Monoclinic ZrTiNb2N2 from first principles

ZrTiNb2N2 was built from ZrTiMo2N2 (Pm; itself made from Ti2N by substitution) by replacing Mo by Nb.

Structure relaxed by r2SCAN in our DFT code. Relaxed separately: PBEsol (our DFT code).

Computing times, on virtual CPUs of a shared AMD EPYC server
Method | k-points | One run
r2SCAN (our DFT code) | 7×13×8 | 86 s on 1 CPU
PBEsol (our DFT code) | 7×13×8 | 59 s on 1 CPU
rSCAN (Quantum ESPRESSO) | 7×13×8 | not given
r2SCAN-L (VASP) | 7×13×8 | not given
HSE06 (our DFT code) | 6×11×7 | 78 s on 4 CPUs
HISS (our DFT code) | 6×11×7 | 74 s on 4 CPUs
One run is the wall time to compute the 6-atom cell from scratch, at fixed geometry with those k-points, plus any analysis of its bands, orbitals and charges, which differs between methods.

The plasma energy is the unscreened one, from the bands' slopes on the Fermi surface, which was sampled on a fine grid of its own, and not on the k-mesh. It is not the plasmon's energy, which is shifted by transitions between bands. Among metals that have been measured, Drude fits to optical data mostly come within 10% of such values for simple and noble metals. They are up to about 40% lower for transition metals and their compounds, and lower still for strongly correlated ones. The mean over directions is a root mean square. The resistivity is only the part that phonons cause in a perfect, ordered crystal, by the Boltzmann equation with harmonic phonons and no thermal expansion. In tests, half of 74 compounds measured 1.1 to 2 times r2SCAN's value, or 1.2 to 2.1 times PBEsol's, in part from their defects. A quarter measured more, carbides often several times as much, and a few about a third less than was computed. The mean over directions is the inverse of the mean conductivity, and is near a polycrystal's value.

Formation energy (eV/atom): r2SCAN gives −1.220, PBEsol gives −1.226
Volume per atom (Å³): r2SCAN gives 13.74, PBEsol gives 13.43
Resistivity from phonons at 300 K (mean over directions), in μΩ cm: r2SCAN gives 43.9, PBEsol gives 38.2
Drude plasma energy (mean over directions), in eV: r2SCAN gives 2.67, PBEsol gives 2.84

It has no band gap in r2SCAN, and the states at the Fermi level are mainly Nb d and Ti d. It has none in HSE06 or HISS either.

At 0 K, r2SCAN finds no imaginary vibration in a supercell of 144 atoms.

The crystal is monoclinic, Pm (No. 6), with a = 4.948 Å, b = 3.056 Å, c = 5.454 Å, β = 91.9°. Its sites are N 1b (0.484, 1/2, 0.499), 1a (0.013, 0, 0.001); Ti 1a (0.251, 0, 0.343); Zr 1b (0.748, 1/2, 0.162); Nb 1b (0.253, 1/2, 0.835), 1a (0.751, 0, 0.660).